Relaxed structures: Li3AuH4O4

Sheets with different numbers of (100) layers were taken from layered Li3AuH4O4, stacked as in the bulk. Indices refer to the conventional cell of the ordered crystal (Cm). Each sheet stands free in vacuum, and its atoms and in-plane lattice relaxed.

Li3AuH4O4 (Cm), relaxed in PBE+D3(BJ) (VASP):
{"group": "Cm", "cell": {"a": 10.568, "b": 6.554, "c": 3.075, "beta": 90.3}, "sites": [["Au", "2a", 0.0087, 0, 0.9812], ["H", "2a", 0.2802, 0, 0.4002], ["H", "2a", 0.3263, 0.5, 0.509], ["H", "4b", 0.4283, 0.1431, 0.0224], ["Li", "2a", 0.0534, 0.5, 0.4974], ["Li", "4b", 0.208, 0.2944, 0.0066], ["O", "2a", 0.2331, 0.5, 0.5038], ["O", "2a", 0.2913, 0, 0.0837], ["O", "4b", 0.0171, 0.3068, 0.9834]]}

A sheet of Li3AuH4O4 (Cm), 1 layer, unstable to distortion according to a learned potential, relaxed in PBE+D3(BJ) (VASP):
12
Lattice="6.6189 0 0 0 2.9925 0 0 0 17.2198" pbc="T T F"
H 2.155 0.304 6.483
H 4.464 0.304 6.483
Au 0 2.711 7.276
O 2.035 2.788 7.304
O 4.584 2.788 7.304
Li 3.309 1.447 7.898
Li 1.769 0.012 9.553
Li 4.85 0.012 9.553
O 3.309 1.538 9.763
O 0 0.328 10.174
H 0 1.242 10.532
H 3.309 1.445 10.729

A sheet of Li3AuH4O4 (Cm), 2 layers, relaxed in PBE+D3(BJ) (VASP):
24
Lattice="6.5795 0 0 0 3.035 0 0 0 22.5003" pbc="T T F"
H 2.144 0.414 6.396
H 4.435 0.414 6.396
Au 0 2.953 7.266
O 2.025 3.009 7.256
O 4.555 3.009 7.256
Li 3.29 1.625 7.817
Li 1.905 0.141 9.603
Li 4.675 0.141 9.603
O 3.29 1.627 9.667
O 0 0.321 10.272
H 0 1.301 10.311
H 3.29 1.731 10.662
H 0.934 3.016 11.83
H 5.646 3.016 11.83
Au 3.29 2.835 12.632
O 1.268 2.827 12.742
O 5.312 2.827 12.742
Li 0 1.365 13.234
Li 1.453 2.895 14.844
Li 5.126 2.895 14.844
O 0 1.388 15.131
O 3.29 0.096 15.363
H 3.29 1.028 15.673
H 0 1.359 16.1
